Computed properties of AgCu4Al5 (Cm)

The starting structure is that of AlCu (C2/m), with 1/5 of the Cu replaced by Ag in one ordered arrangement.

How was it computed?
We optimised the atoms and lattice with plane-wave PBEsol, keeping the symmetry. For comparison we relaxed it with the machine-learned potential SevenNet-0.

Computing times, on virtual CPUs of a shared Intel Xeon (Granite Rapids) server
Method | k-points | One run
PBEsol | 8×8×8 | 2.4 min on 4 CPUs
r2SCAN | 8×8×8 | 3.8 min on 2 CPUs
SevenNet-0 | n/a | under 1 s on 1 CPU
One run is the wall time to compute the 10-atom cell from scratch, at fixed geometry with those k-points, plus any analysis of its bands, orbitals and charges, which differs between methods.

The density of states is a broadened average over interpolated bands, and can be 20% or more from the value at the Fermi level itself.

Where are the atoms?
The crystal is monoclinic (Cm). Its primitive cell in fractional coordinates:
a, b, c = 4.098, 6.431, 6.454 Å; α, β, γ = 65.3°, 108.51°, 108.58°
Al 0.5075 0.4984 0.5165
Al 0.1542 0.4677 0.8407
Al 0.8505 0.5536 0.1474
Al 0.3776 0.9914 0.7638
Al 0.6083 0.9813 0.2353
Cu 0.9955 0.997 0.994
Cu 0.7437 0.767 0.7204
Cu 0.1065 0.7675 0.4455
Cu 0.8984 0.2342 0.5626
Ag 0.2578 0.2419 0.2738

What is known of its stability?
At 0 K, SevenNet-0 finds no imaginary vibration in a supercell of 80 atoms.

What does the calculation predict?
Method | Formation energy (eV/atom) | Volume per atom (Å³) | Bulk modulus (GPa) | Density of states at E_F (states/eV per atom)
PBEsol | −0.181 | 14.31 | n/a | 0.22
SevenNet-0 | −0.181 | 14.78 | 103 | n/a

It has no band gap in PBEsol.